Relaxed structures: PbZrO3

The crystal structure of PbZrO3 was changed from Amm2 to Pm-3m or Pnma. The composition was held, and the atoms and the lattice relaxed within each structure's symmetry.

PbZrO3 (Pnma), unstable to distortion according to a learned potential, relaxed in PBEsol (VASP):
{"group": "Pnma", "cell": {"a": 5.831, "b": 8.224, "c": 5.811}, "sites": [["O", "4c", 0.0118, 0.75, 0.0719], ["O", "8d", 0.2149, 0.5378, 0.7145], ["Pb", "4c", 0.0207, 0.25, 0.4937], ["Zr", "4a", 0, 0, 0]]}
